Relaxed structures: C2H8N4O3

Hydrostatic pressure was applied to C2H8N4O3. The atoms and the lattice relaxed at each pressure.

C2H8N4O3 (P21/c), relaxed in r2SCAN+D3(BJ):
{"group": "P2_1/c", "cell": {"a": 8.95, "b": 4.804, "c": 13.193, "beta": 92.53}, "sites": [["C", "4e", 0.1835, 0.5026, 0.729], ["C", "4e", 0.2413, 0.0263, 0.4787], ["H", "4e", 0.0654, 0.2451, 0.4164], ["H", "4e", 0.0659, 0.7271, 0.319], ["H", "4e", 0.1247, 0.159, 0.0407], ["H", "4e", 0.3224, 0.1209, 0.6199], ["H", "4e", 0.3349, 0.7021, 0.3983], ["H", "4e", 0.3987, 0.1914, 0.822], ["H", "4e", 0.4104, 0.6632, 0.0636], ["H", "4e", 0.4602, 0.5008, 0.6679], ["N", "4e", 0.1383, 0.2241, 0.4769], ["N", "4e", 0.1516, 0.6328, 0.8186], ["N", "4e", 0.2545, 0.6442, 0.8988], ["N", "4e", 0.3353, 0.5042, 0.0584], ["O", "4e", 0.0863, 0.5262, 0.6574], ["O", "4e", 0.3038, 0.136, 0.2255], ["O", "4e", 0.4573, 0.0743, 0.8704]]}

C2H8N4O3 (P21/c), relaxed in rVV10:
{"group": "P2_1/c", "cell": {"a": 8.997, "b": 4.828, "c": 13.315, "beta": 92.58}, "sites": [["C", "4e", 0.1833, 0.502, 0.7287], ["C", "4e", 0.2405, 0.0241, 0.4785], ["H", "4e", 0.0643, 0.2457, 0.4159], ["H", "4e", 0.0654, 0.7252, 0.3182], ["H", "4e", 0.1231, 0.1606, 0.0405], ["H", "4e", 0.3211, 0.1182, 0.6201], ["H", "4e", 0.3355, 0.6996, 0.3979], ["H", "4e", 0.3993, 0.1919, 0.8216], ["H", "4e", 0.4101, 0.6663, 0.0642], ["H", "4e", 0.459, 0.0014, 0.1678], ["N", "4e", 0.1371, 0.2226, 0.4766], ["N", "4e", 0.1517, 0.6341, 0.8177], ["N", "4e", 0.2548, 0.6458, 0.8984], ["N", "4e", 0.334, 0.5075, 0.0586], ["O", "4e", 0.0854, 0.5245, 0.6567], ["O", "4e", 0.304, 0.1389, 0.2251], ["O", "4e", 0.4582, 0.0746, 0.8705]]}

C2H8N4O3 (P21/c), relaxed in r2SCAN+D4:
{"group": "P2_1/c", "cell": {"a": 8.957, "b": 4.816, "c": 13.194, "beta": 92.6}, "sites": [["C", "4e", 0.1835, 0.5025, 0.7291], ["C", "4e", 0.2413, 0.0263, 0.4789], ["H", "4e", 0.0656, 0.2449, 0.4165], ["H", "4e", 0.0659, 0.7283, 0.319], ["H", "4e", 0.1249, 0.1596, 0.0409], ["H", "4e", 0.3226, 0.1208, 0.6201], ["H", "4e", 0.3347, 0.7029, 0.3985], ["H", "4e", 0.3985, 0.191, 0.822], ["H", "4e", 0.4103, 0.6628, 0.0639], ["H", "4e", 0.4605, 0.5008, 0.6679], ["N", "4e", 0.1384, 0.2236, 0.4771], ["N", "4e", 0.1515, 0.6319, 0.8187], ["N", "4e", 0.2545, 0.6437, 0.899], ["N", "4e", 0.3352, 0.5043, 0.0587], ["O", "4e", 0.0863, 0.5259, 0.6574], ["O", "4e", 0.3039, 0.1353, 0.2255], ["O", "4e", 0.4571, 0.0738, 0.8703]]}

C2H8N4O3 (P21/c), relaxed in HSE06+D3(BJ):
{"group": "P2_1/c", "cell": {"a": 9.005, "b": 4.82, "c": 13.203, "beta": 93.25}, "sites": [["C", "4e", 0.1837, 0.0061, 0.2282], ["C", "4e", 0.241, 0.0237, 0.478], ["H", "4e", 0.0668, 0.7381, 0.3169], ["H", "4e", 0.067, 0.2456, 0.4155], ["H", "4e", 0.124, 0.1681, 0.0411], ["H", "4e", 0.3208, 0.1135, 0.6201], ["H", "4e", 0.335, 0.7069, 0.3969], ["H", "4e", 0.4001, 0.1858, 0.8207], ["H", "4e", 0.4085, 0.6675, 0.064], ["H", "4e", 0.4598, 0.0035, 0.168], ["N", "4e", 0.1382, 0.2186, 0.4768], ["N", "4e", 0.1536, 0.6263, 0.8167], ["N", "4e", 0.2555, 0.6399, 0.8971], ["N", "4e", 0.3329, 0.5109, 0.0586], ["O", "4e", 0.0856, 0.512, 0.6572], ["O", "4e", 0.3037, 0.1403, 0.2247], ["O", "4e", 0.4584, 0.0697, 0.8693]]}

C2H8N4O3 (P21/c), at 0.5 GPa, relaxed in r2SCAN+D3(BJ):
{"group": "P2_1/c", "cell": {"a": 8.877, "b": 4.809, "c": 12.97, "beta": 91.58}, "sites": [["C", "4e", 0.1834, 0.5195, 0.7311], ["C", "4e", 0.2404, 0.0235, 0.482], ["H", "4e", 0.0623, 0.2349, 0.4185], ["H", "4e", 0.0645, 0.7079, 0.3223], ["H", "4e", 0.1256, 0.1518, 0.0416], ["H", "4e", 0.3238, 0.1318, 0.6228], ["H", "4e", 0.3342, 0.6921, 0.4027], ["H", "4e", 0.3963, 0.1983, 0.8233], ["H", "4e", 0.4128, 0.6562, 0.067], ["H", "4e", 0.4609, 0.5081, 0.6689], ["N", "4e", 0.1368, 0.2213, 0.4789], ["N", "4e", 0.1496, 0.6493, 0.8222], ["N", "4e", 0.2513, 0.6578, 0.9038], ["N", "4e", 0.3371, 0.0027, 0.5612], ["O", "4e", 0.0886, 0.5472, 0.6577], ["O", "4e", 0.3033, 0.1237, 0.228], ["O", "4e", 0.4559, 0.0804, 0.8713]]}

C2H8N4O3 (P21/c), at 0.5 GPa, relaxed in rVV10:
{"group": "P2_1/c", "cell": {"a": 8.938, "b": 4.834, "c": 13.083, "beta": 91.65}, "sites": [["C", "4e", 0.1831, 0.5192, 0.7306], ["C", "4e", 0.2398, 0.021, 0.4817], ["H", "4e", 0.0615, 0.2348, 0.4178], ["H", "4e", 0.064, 0.7058, 0.3213], ["H", "4e", 0.1244, 0.1535, 0.0412], ["H", "4e", 0.3227, 0.1294, 0.6228], ["H", "4e", 0.3346, 0.6892, 0.4021], ["H", "4e", 0.3968, 0.1995, 0.8226], ["H", "4e", 0.4126, 0.6589, 0.0674], ["H", "4e", 0.46, 0.507, 0.6689], ["N", "4e", 0.1359, 0.2195, 0.4784], ["N", "4e", 0.1497, 0.6511, 0.8211], ["N", "4e", 0.2513, 0.6602, 0.9033], ["N", "4e", 0.3361, 0.5002, 0.0612], ["O", "4e", 0.0876, 0.545, 0.6569], ["O", "4e", 0.3035, 0.1254, 0.2274], ["O", "4e", 0.4566, 0.0816, 0.8713]]}

C2H8N4O3 (P21/c), at 0.5 GPa, relaxed in r2SCAN+D4:
{"group": "P2_1/c", "cell": {"a": 8.886, "b": 4.823, "c": 12.963, "beta": 91.68}, "sites": [["C", "4e", 0.1834, 0.5194, 0.7311], ["C", "4e", 0.2405, 0.0233, 0.4823], ["H", "4e", 0.0628, 0.2347, 0.4185], ["H", "4e", 0.0645, 0.7092, 0.3224], ["H", "4e", 0.126, 0.1528, 0.0417], ["H", "4e", 0.3242, 0.1316, 0.623], ["H", "4e", 0.334, 0.6927, 0.4029], ["H", "4e", 0.3961, 0.198, 0.8232], ["H", "4e", 0.4127, 0.6561, 0.0675], ["H", "4e", 0.4613, 0.5084, 0.669], ["N", "4e", 0.1372, 0.2207, 0.479], ["N", "4e", 0.1496, 0.6487, 0.8222], ["N", "4e", 0.2513, 0.6575, 0.904], ["N", "4e", 0.3371, 0.0023, 0.5617], ["O", "4e", 0.0883, 0.5463, 0.6578], ["O", "4e", 0.3035, 0.1224, 0.228], ["O", "4e", 0.4556, 0.0802, 0.8712]]}

C2H8N4O3 (P21/c), at 0.5 GPa, relaxed in HSE06+D3(BJ):
{"group": "P2_1/c", "cell": {"a": 8.97, "b": 4.782, "c": 13.079, "beta": 92.68}, "sites": [["C", "4e", 0.1835, 0.5047, 0.7289], ["C", "4e", 0.2411, 0.022, 0.4792], ["H", "4e", 0.0651, 0.2399, 0.4163], ["H", "4e", 0.066, 0.7249, 0.3188], ["H", "4e", 0.1243, 0.1634, 0.0414], ["H", "4e", 0.3218, 0.1203, 0.621], ["H", "4e", 0.3353, 0.6984, 0.3985], ["H", "4e", 0.399, 0.1928, 0.8206], ["H", "4e", 0.411, 0.6637, 0.065], ["H", "4e", 0.4598, 0.5028, 0.6687], ["N", "4e", 0.1377, 0.218, 0.4774], ["N", "4e", 0.1529, 0.638, 0.8182], ["N", "4e", 0.2544, 0.649, 0.899], ["N", "4e", 0.3347, 0.5065, 0.0594], ["O", "4e", 0.0861, 0.5247, 0.6572], ["O", "4e", 0.3034, 0.1325, 0.2252], ["O", "4e", 0.4576, 0.0758, 0.8692]]}

C2H8N4O3 (P21/c), at 1 GPa, relaxed in r2SCAN+D3(BJ):
{"group": "P2_1/c", "cell": {"a": 8.786, "b": 4.853, "c": 12.679, "beta": 90.86}, "sites": [["C", "4e", 0.1832, 0.5365, 0.7338], ["C", "4e", 0.2399, 0.0203, 0.4867], ["H", "4e", 0.0601, 0.2246, 0.4207], ["H", "4e", 0.0625, 0.6905, 0.3262], ["H", "4e", 0.128, 0.1456, 0.0424], ["H", "4e", 0.3266, 0.1428, 0.6271], ["H", "4e", 0.3333, 0.6836, 0.4089], ["H", "4e", 0.3932, 0.2027, 0.8253], ["H", "4e", 0.4155, 0.649, 0.0724], ["H", "4e", 0.4622, 0.5144, 0.6701], ["N", "4e", 0.1363, 0.2176, 0.4814], ["N", "4e", 0.1472, 0.6657, 0.8266], ["N", "4e", 0.2475, 0.6716, 0.9106], ["N", "4e", 0.3397, 0.0093, 0.5658], ["O", "4e", 0.0904, 0.5663, 0.658], ["O", "4e", 0.3032, 0.1089, 0.2316], ["O", "4e", 0.4542, 0.0842, 0.8727]]}

C2H8N4O3 (P21/c), at 1 GPa, relaxed in rVV10:
{"group": "P2_1/c", "cell": {"a": 8.888, "b": 4.838, "c": 12.889, "beta": 91.03}, "sites": [["C", "4e", 0.183, 0.5319, 0.7322], ["C", "4e", 0.2393, 0.019, 0.4844], ["H", "4e", 0.0594, 0.2273, 0.4194], ["H", "4e", 0.0628, 0.6919, 0.3238], ["H", "4e", 0.1256, 0.1481, 0.0417], ["H", "4e", 0.3244, 0.1379, 0.6251], ["H", "4e", 0.3341, 0.682, 0.4056], ["H", "4e", 0.3949, 0.2041, 0.8238], ["H", "4e", 0.4146, 0.6537, 0.0701], ["H", "4e", 0.4606, 0.5122, 0.6698], ["N", "4e", 0.1353, 0.2175, 0.48], ["N", "4e", 0.148, 0.6637, 0.8239], ["N", "4e", 0.2485, 0.671, 0.9075], ["N", "4e", 0.3379, 0.0051, 0.5635], ["O", "4e", 0.0892, 0.5597, 0.657], ["O", "4e", 0.3033, 0.1153, 0.2295], ["O", "4e", 0.4556, 0.0853, 0.872]]}

C2H8N4O3 (P21/c), at 1 GPa, relaxed in r2SCAN+D4:
{"group": "P2_1/c", "cell": {"a": 8.806, "b": 4.854, "c": 12.699, "beta": 90.98}, "sites": [["C", "4e", 0.1832, 0.5353, 0.7335], ["C", "4e", 0.24, 0.0203, 0.4864], ["H", "4e", 0.0606, 0.225, 0.4206], ["H", "4e", 0.0627, 0.6924, 0.3258], ["H", "4e", 0.1279, 0.1468, 0.0425], ["H", "4e", 0.3266, 0.142, 0.6268], ["H", "4e", 0.3333, 0.6844, 0.4084], ["H", "4e", 0.3933, 0.2026, 0.825], ["H", "4e", 0.4153, 0.6494, 0.0721], ["H", "4e", 0.4623, 0.5145, 0.67], ["N", "4e", 0.1366, 0.2175, 0.4813], ["N", "4e", 0.1475, 0.6643, 0.8262], ["N", "4e", 0.2478, 0.6705, 0.9101], ["N", "4e", 0.3394, 0.0085, 0.5656], ["O", "4e", 0.0901, 0.5644, 0.6579], ["O", "4e", 0.3033, 0.1091, 0.2312], ["O", "4e", 0.4542, 0.0841, 0.8724]]}

C2H8N4O3 (P21/c), at 1 GPa, relaxed in HSE06+D3(BJ):
{"group": "P2_1/c", "cell": {"a": 8.917, "b": 4.739, "c": 13.071, "beta": 92.35}, "sites": [["C", "4e", 0.1835, 0.506, 0.7291], ["C", "4e", 0.2406, 0.0225, 0.4791], ["H", "4e", 0.0636, 0.2412, 0.4165], ["H", "4e", 0.0653, 0.7208, 0.3192], ["H", "4e", 0.1233, 0.1597, 0.0413], ["H", "4e", 0.3214, 0.1215, 0.6208], ["H", "4e", 0.3359, 0.6959, 0.3984], ["H", "4e", 0.3991, 0.194, 0.8209], ["H", "4e", 0.4114, 0.6646, 0.0645], ["H", "4e", 0.459, 0.5019, 0.6685], ["N", "4e", 0.1366, 0.2201, 0.4774], ["N", "4e", 0.1525, 0.64, 0.8185], ["N", "4e", 0.2544, 0.6503, 0.899], ["N", "4e", 0.3345, 0.5064, 0.0591], ["O", "4e", 0.0865, 0.528, 0.6572], ["O", "4e", 0.3035, 0.1346, 0.2254], ["O", "4e", 0.458, 0.0767, 0.8697]]}

C2H8N4O3 (P21/c), at 1.5 GPa, relaxed in r2SCAN+D3(BJ):
{"group": "P2_1/c", "cell": {"a": 8.745, "b": 4.851, "c": 12.508, "beta": 90.49}, "sites": [["C", "4e", 0.183, 0.5466, 0.7352], ["C", "4e", 0.2398, 0.0186, 0.4891], ["H", "4e", 0.0586, 0.2186, 0.422], ["H", "4e", 0.0616, 0.6789, 0.3284], ["H", "4e", 0.1292, 0.1417, 0.0427], ["H", "4e", 0.3283, 0.1496, 0.6293], ["H", "4e", 0.3335, 0.6783, 0.4121], ["H", "4e", 0.3914, 0.2057, 0.8261], ["H", "4e", 0.4176, 0.6449, 0.075], ["H", "4e", 0.4626, 0.5183, 0.6712], ["N", "4e", 0.136, 0.2159, 0.4827], ["N", "4e", 0.1461, 0.6761, 0.8291], ["N", "4e", 0.2457, 0.6799, 0.9145], ["N", "4e", 0.3415, 0.0134, 0.568], ["O", "4e", 0.0913, 0.5778, 0.658], ["O", "4e", 0.3029, 0.1008, 0.2334], ["O", "4e", 0.4535, 0.0864, 0.873]]}

C2H8N4O3 (P21/c), at 1.5 GPa, relaxed in rVV10:
{"group": "P2_1/c", "cell": {"a": 8.854, "b": 4.836, "c": 12.711, "beta": 90.58}, "sites": [["C", "4e", 0.1828, 0.5427, 0.7335], ["C", "4e", 0.239, 0.0169, 0.4867], ["H", "4e", 0.0577, 0.2203, 0.4208], ["H", "4e", 0.0619, 0.6794, 0.326], ["H", "4e", 0.1267, 0.144, 0.042], ["H", "4e", 0.3261, 0.1452, 0.627], ["H", "4e", 0.334, 0.6762, 0.4086], ["H", "4e", 0.3931, 0.2078, 0.8245], ["H", "4e", 0.4166, 0.6491, 0.0723], ["H", "4e", 0.4611, 0.5169, 0.671], ["N", "4e", 0.1347, 0.2152, 0.4813], ["N", "4e", 0.1468, 0.6749, 0.8263], ["N", "4e", 0.2463, 0.6802, 0.9113], ["N", "4e", 0.3398, 0.0097, 0.5654], ["O", "4e", 0.0903, 0.5721, 0.6568], ["O", "4e", 0.3028, 0.1068, 0.2312], ["O", "4e", 0.4548, 0.0882, 0.8723]]}

C2H8N4O3 (P21/c), at 1.5 GPa, relaxed in r2SCAN+D4:
{"group": "P2_1/c", "cell": {"a": 8.759, "b": 4.853, "c": 12.531, "beta": 90.59}, "sites": [["C", "4e", 0.183, 0.5452, 0.7349], ["C", "4e", 0.2399, 0.0187, 0.4888], ["H", "4e", 0.059, 0.2193, 0.4218], ["H", "4e", 0.0617, 0.6811, 0.3281], ["H", "4e", 0.1291, 0.1426, 0.0427], ["H", "4e", 0.3282, 0.1487, 0.629], ["H", "4e", 0.3334, 0.679, 0.4116], ["H", "4e", 0.3916, 0.2056, 0.8259], ["H", "4e", 0.4173, 0.6453, 0.0747], ["H", "4e", 0.4627, 0.5182, 0.671], ["N", "4e", 0.1362, 0.2159, 0.4825], ["N", "4e", 0.1464, 0.6745, 0.8286], ["N", "4e", 0.246, 0.6787, 0.9139], ["N", "4e", 0.3412, 0.0126, 0.5678], ["O", "4e", 0.091, 0.5758, 0.6579], ["O", "4e", 0.3031, 0.1013, 0.233], ["O", "4e", 0.4534, 0.0864, 0.8729]]}

C2H8N4O3 (P21/c), at 1.5 GPa, relaxed in HSE06+D3(BJ):
{"group": "P2_1/c", "cell": {"a": 8.867, "b": 4.729, "c": 12.937, "beta": 91.75}, "sites": [["C", "4e", 0.1834, 0.5165, 0.7303], ["C", "4e", 0.2402, 0.021, 0.481], ["H", "4e", 0.0618, 0.2356, 0.4177], ["H", "4e", 0.0644, 0.7087, 0.3213], ["H", "4e", 0.1237, 0.1546, 0.0419], ["H", "4e", 0.3223, 0.1286, 0.6224], ["H", "4e", 0.3357, 0.689, 0.4009], ["H", "4e", 0.3977, 0.1993, 0.8216], ["H", "4e", 0.4131, 0.6605, 0.0663], ["H", "4e", 0.4594, 0.5068, 0.669], ["N", "4e", 0.1358, 0.2192, 0.4785], ["N", "4e", 0.1514, 0.6504, 0.8205], ["N", "4e", 0.2528, 0.6585, 0.9017], ["N", "4e", 0.3356, 0.5021, 0.0607], ["O", "4e", 0.0875, 0.5408, 0.6574], ["O", "4e", 0.3034, 0.1269, 0.2266], ["O", "4e", 0.4571, 0.0814, 0.8703]]}

C2H8N4O3 (P21/c), at 2 GPa, relaxed in r2SCAN+D3(BJ):
{"group": "P2_1/c", "cell": {"a": 8.709, "b": 4.847, "c": 12.362, "beta": 90.24}, "sites": [["C", "4e", 0.1828, 0.5548, 0.7363], ["C", "4e", 0.24, 0.0173, 0.4911], ["H", "4e", 0.0574, 0.2138, 0.423], ["H", "4e", 0.0611, 0.6695, 0.3304], ["H", "4e", 0.1302, 0.1386, 0.0429], ["H", "4e", 0.3299, 0.1552, 0.6312], ["H", "4e", 0.334, 0.6741, 0.4148], ["H", "4e", 0.3899, 0.2079, 0.8267], ["H", "4e", 0.4196, 0.6416, 0.0772], ["H", "4e", 0.4629, 0.5213, 0.6722], ["N", "4e", 0.1358, 0.2144, 0.4838], ["N", "4e", 0.1455, 0.6848, 0.8311], ["N", "4e", 0.2446, 0.6864, 0.9177], ["N", "4e", 0.3432, 0.0168, 0.5698], ["O", "4e", 0.0918, 0.5869, 0.6579], ["O", "4e", 0.3026, 0.0944, 0.2348], ["O", "4e", 0.453, 0.088, 0.8732]]}

C2H8N4O3 (P21/c), at 2 GPa, relaxed in rVV10:
{"group": "P2_1/c", "cell": {"a": 8.82, "b": 4.835, "c": 12.553, "beta": 90.18}, "sites": [["C", "4e", 0.1826, 0.5515, 0.7345], ["C", "4e", 0.2389, 0.0154, 0.4886], ["H", "4e", 0.0565, 0.215, 0.4218], ["H", "4e", 0.061, 0.6691, 0.3278], ["H", "4e", 0.1279, 0.1402, 0.042], ["H", "4e", 0.3274, 0.1511, 0.6287], ["H", "4e", 0.3339, 0.6713, 0.4112], ["H", "4e", 0.3917, 0.2105, 0.8251], ["H", "4e", 0.4184, 0.6455, 0.0742], ["H", "4e", 0.4614, 0.5203, 0.672], ["N", "4e", 0.1344, 0.2136, 0.4823], ["N", "4e", 0.1459, 0.6844, 0.8282], ["N", "4e", 0.2446, 0.6879, 0.9145], ["N", "4e", 0.3413, 0.0135, 0.567], ["O", "4e", 0.0913, 0.5819, 0.6566], ["O", "4e", 0.3024, 0.1, 0.2327], ["O", "4e", 0.4543, 0.0904, 0.8726]]}

C2H8N4O3 (P21/c), at 2 GPa, relaxed in r2SCAN+D4:
{"group": "P2_1/c", "cell": {"a": 8.719, "b": 4.849, "c": 12.394, "beta": 90.34}, "sites": [["C", "4e", 0.1829, 0.553, 0.736], ["C", "4e", 0.24, 0.0175, 0.4908], ["H", "4e", 0.0578, 0.2149, 0.4228], ["H", "4e", 0.0611, 0.6721, 0.33], ["H", "4e", 0.1301, 0.1394, 0.0429], ["H", "4e", 0.3297, 0.1541, 0.6309], ["H", "4e", 0.3338, 0.6751, 0.4143], ["H", "4e", 0.3901, 0.2076, 0.8265], ["H", "4e", 0.4192, 0.6422, 0.0769], ["H", "4e", 0.463, 0.5209, 0.6719], ["N", "4e", 0.1359, 0.2146, 0.4836], ["N", "4e", 0.1457, 0.6826, 0.8307], ["N", "4e", 0.2449, 0.6849, 0.917], ["N", "4e", 0.3427, 0.0158, 0.5697], ["O", "4e", 0.0916, 0.5846, 0.6579], ["O", "4e", 0.3029, 0.0952, 0.2345], ["O", "4e", 0.453, 0.0877, 0.8732]]}

C2H8N4O3 (P21/c), at 2 GPa, relaxed in HSE06+D3(BJ):
{"group": "P2_1/c", "cell": {"a": 8.813, "b": 4.735, "c": 12.778, "beta": 91.19}, "sites": [["C", "4e", 0.1832, 0.5271, 0.7316], ["C", "4e", 0.24, 0.0194, 0.4833], ["H", "4e", 0.0601, 0.2294, 0.419], ["H", "4e", 0.0634, 0.6967, 0.3236], ["H", "4e", 0.1246, 0.1498, 0.0424], ["H", "4e", 0.3237, 0.1359, 0.6245], ["H", "4e", 0.3354, 0.6828, 0.4039], ["H", "4e", 0.396, 0.2034, 0.8224], ["H", "4e", 0.415, 0.6559, 0.0686], ["H", "4e", 0.4599, 0.5115, 0.6697], ["N", "4e", 0.1353, 0.2177, 0.4799], ["N", "4e", 0.1501, 0.6608, 0.823], ["N", "4e", 0.251, 0.6668, 0.9052], ["N", "4e", 0.3372, 0.0025, 0.5627], ["O", "4e", 0.0886, 0.5537, 0.6576], ["O", "4e", 0.3031, 0.1187, 0.2282], ["O", "4e", 0.4561, 0.085, 0.8708]]}
